Relaxed structures: KYSn2O6

In KYSn2O6, every Y atom was replaced by Sc or Lu. Each began in the structure of KYSn2O6, and the atoms and the lattice relaxed within its symmetry.

KScSn2O6 (P4/mmm), unstable to distortion according to a learned potential, relaxed in PBEsol (VASP):
{"group": "P4/mmm", "cell": {"a": 3.986, "c": 8.053}, "sites": [["K", "1b", 0, 0, 0.5], ["O", "1c", 0.5, 0.5, 0], ["O", "1d", 0.5, 0.5, 0.5], ["O", "4i", 0, 0.5, 0.2013], ["Sc", "1a", 0, 0, 0], ["Sn", "2h", 0.5, 0.5, 0.2485]]}

KScSn2O6 (P4/mmm), held on the lattice of KYSn2O6, relaxed in PBEsol (VASP):
{"group": "P4/mmm", "cell": {"a": 4.011, "c": 8.105}, "sites": [["K", "1b", 0, 0, 0.5], ["O", "1c", 0.5, 0.5, 0], ["O", "1d", 0.5, 0.5, 0.5], ["O", "4i", 0, 0.5, 0.2009], ["Sc", "1a", 0, 0, 0], ["Sn", "2h", 0.5, 0.5, 0.2479]]}
